Relaxed structures: TaRh6Pt5

One point defect at a time was put into TaRh6Pt5: Rh vacancy (next to 7 Pt, 4 Rh and 1 Ta); Pt vacancy (site 2 of 3); Ta-on-Pt antisite (site 2 of 3). The perfect cell has 36 atoms. Its lattice was held, and the atoms relaxed.

A neutral Rh vacancy (next to 7 Pt, 4 Rh and 1 Ta) in TaRh6Pt5 (Cmmm), 36-atom cell, relaxed in r2SCAN:
35
Lattice="0 0 7.7367 5.8415 5.8219 0 -5.8415 5.8219 0" pbc="T T T"
Pt -0.002 3.94 0.008
Pt 3.896 3.94 0.008
Ta 1.947 5.844 0.023
Pt 0.028 7.724 0.029
Pt 3.866 7.724 0.029
Rh -0.014 1.932 1.905
Rh -1.948 3.874 1.902
Rh 1.947 3.896 1.908
Rh -3.894 5.79 1.883
Rh 0.015 5.832 1.909
Rh 3.879 5.832 1.909
Rh -1.934 7.754 1.905
Rh 0 9.695 1.902
Pt 1.947 5.86 3.838
Pt 0.015 7.731 3.848
Pt 3.879 7.731 3.848
Pt 1.947 9.682 3.815
Pt 0.009 3.917 3.872
Pt 3.885 3.917 3.872
Pt -1.949 5.807 3.862
Pt -3.894 7.72 3.883
Pt 0.002 11.629 3.862
Rh 0.006 1.927 5.827
Rh -1.94 3.886 5.83
Rh -3.894 5.812 5.845
Rh -0.001 5.83 5.845
Rh 3.895 5.83 5.845
Rh -1.953 7.749 5.827
Rh 1.947 7.763 5.829
Rh -0.007 9.708 5.83
Rh 1.947 3.915 5.86
Pt -3.894 3.921 7.728
Ta -1.94 5.824 7.731
Ta 5.834 5.824 7.731
Pt -3.894 7.712 7.735

A neutral Rh vacancy (next to 7 Pt, 4 Rh and 1 Ta) in TaRh6Pt5 (Cmmm), 36-atom cell, relaxed in PBEsol:
35
Lattice="0 0 7.6923 5.8096 5.7912 0 -5.8096 5.7912 0" pbc="T T T"
Pt -0.001 3.917 0.006
Pt 3.874 3.917 0.006
Ta 1.937 5.818 0.029
Pt 0.024 7.686 0.029
Pt 3.849 7.686 0.029
Rh -0.01 1.927 1.899
Rh -1.935 3.853 1.897
Rh 1.937 3.871 1.901
Rh -3.873 5.763 1.882
Rh 0.005 5.796 1.908
Rh 3.868 5.796 1.908
Rh -1.927 7.718 1.899
Rh -0.001 9.644 1.897
Pt -1.938 5.778 3.843
Pt 1.937 5.829 3.812
Pt 0.016 7.694 3.823
Pt 3.857 7.694 3.823
Pt 1.937 9.628 3.794
Pt 0.002 11.569 3.843
Pt 0.009 3.891 3.852
Pt 3.864 3.891 3.852
Pt -3.873 7.685 3.859
Rh 0.004 1.922 5.791
Rh -1.931 3.861 5.79
Rh 1.937 3.892 5.82
Rh -3.873 5.78 5.802
Rh 0.001 5.8 5.801
Rh 3.872 5.8 5.801
Rh -1.94 7.713 5.791
Rh 1.937 7.723 5.791
Rh -0.006 9.652 5.79
Pt -3.873 3.896 7.688
Ta -1.931 5.792 7.687
Ta 5.804 5.792 7.687
Pt -3.873 7.674 7.689

A neutral Pt vacancy (site 2 of 3) in TaRh6Pt5 (Cmmm), 36-atom cell, relaxed in r2SCAN:
{"group": "Amm2", "cell": {"a": 7.737, "b": 11.683, "c": 11.644}, "sites": [["Pt", "2a", 0, 0, 0.9943], ["Pt", "2b", 0.5, 0, 0.3346], ["Pt", "2b", 0.5, 0, 0.6692], ["Pt", "2b", 0.5, 0, 0.9969], ["Pt", "4d", 0, 0.1631, 0.4997], ["Pt", "4d", 0, 0.1664, 0.1709], ["Pt", "4e", 0.5, 0.166, 0.8329], ["Pt", "4e", 0.5, 0.1668, 0.169], ["Pt", "4e", 0.5, 0.1675, 0.4976], ["Rh", "4c", 0.2394, 0, 0.8278], ["Rh", "4c", 0.2459, 0, 0.5019], ["Rh", "4c", 0.2495, 0, 0.168], ["Rh", "8f", 0.2422, 0.1633, 0.6677], ["Rh", "8f", 0.244, 0.167, 0.3346], ["Rh", "8f", 0.2448, 0.1665, 0.9987], ["Ta", "2a", 0, 0, 0.3348], ["Ta", "4d", 0, 0.1641, 0.83]]}

A neutral Pt vacancy (site 2 of 3) in TaRh6Pt5 (Cmmm), 36-atom cell, relaxed in PBEsol:
{"group": "Amm2", "cell": {"a": 7.692, "b": 11.619, "c": 11.582}, "sites": [["Pt", "2a", 0, 0, 0.9948], ["Pt", "2b", 0.5, 0, 0.3346], ["Pt", "2b", 0.5, 0, 0.6687], ["Pt", "2b", 0.5, 0, 0.9972], ["Pt", "4d", 0, 0.1633, 0.4995], ["Pt", "4d", 0, 0.1665, 0.1707], ["Pt", "4e", 0.5, 0.1661, 0.833], ["Pt", "4e", 0.5, 0.1671, 0.1686], ["Pt", "4e", 0.5, 0.1673, 0.4979], ["Rh", "4c", 0.2416, 0, 0.8286], ["Rh", "4c", 0.2463, 0, 0.5021], ["Rh", "4c", 0.2499, 0, 0.1675], ["Rh", "8f", 0.2432, 0.1636, 0.6673], ["Rh", "8f", 0.2453, 0.167, 0.3344], ["Rh", "8f", 0.2454, 0.1667, 0.999], ["Ta", "2a", 0, 0, 0.3346], ["Ta", "4d", 0, 0.1642, 0.8303]]}

A neutral Ta-on-Pt antisite (site 2 of 3) in TaRh6Pt5 (Cmmm), 36-atom cell, relaxed in r2SCAN:
{"group": "Amm2", "cell": {"a": 7.737, "b": 11.683, "c": 11.644}, "sites": [["Pt", "2a", 0, 0, 0.9961], ["Pt", "2b", 0.5, 0, 0.3307], ["Pt", "2b", 0.5, 0, 0.6694], ["Pt", "2b", 0.5, 0, 0.9983], ["Pt", "4d", 0, 0.1643, 0.4976], ["Pt", "4d", 0, 0.1665, 0.1716], ["Pt", "4e", 0.5, 0.1648, 0.1694], ["Pt", "4e", 0.5, 0.1648, 0.8326], ["Pt", "4e", 0.5, 0.1676, 0.4977], ["Rh", "4c", 0.2344, 0, 0.8297], ["Rh", "4c", 0.244, 0, 0.1681], ["Rh", "4c", 0.2488, 0, 0.5], ["Rh", "8f", 0.2408, 0.1647, 0.6688], ["Rh", "8f", 0.2455, 0.1672, 0.3334], ["Rh", "8f", 0.2465, 0.166, 0.9996], ["Ta", "2a", 0, 0, 0.3322], ["Ta", "2a", 0, 0, 0.6545], ["Ta", "4d", 0, 0.1713, 0.8392]]}

A neutral Ta-on-Pt antisite (site 2 of 3) in TaRh6Pt5 (Cmmm), 36-atom cell, relaxed in PBEsol:
{"group": "Amm2", "cell": {"a": 7.692, "b": 11.619, "c": 11.582}, "sites": [["Pt", "2a", 0, 0, 0.9962], ["Pt", "2b", 0.5, 0, 0.3308], ["Pt", "2b", 0.5, 0, 0.6692], ["Pt", "2b", 0.5, 0, 0.9984], ["Pt", "4d", 0, 0.1643, 0.4977], ["Pt", "4d", 0, 0.1666, 0.1713], ["Pt", "4e", 0.5, 0.1649, 0.1691], ["Pt", "4e", 0.5, 0.1651, 0.8327], ["Pt", "4e", 0.5, 0.1675, 0.4981], ["Rh", "4c", 0.2368, 0, 0.8303], ["Rh", "4c", 0.2449, 0, 0.1677], ["Rh", "4c", 0.2494, 0, 0.4999], ["Rh", "8f", 0.2422, 0.165, 0.6684], ["Rh", "8f", 0.2466, 0.1671, 0.3334], ["Rh", "8f", 0.247, 0.1661, 0.9999], ["Ta", "2a", 0, 0, 0.3322], ["Ta", "2a", 0, 0, 0.6551], ["Ta", "4d", 0, 0.1711, 0.8389]]}
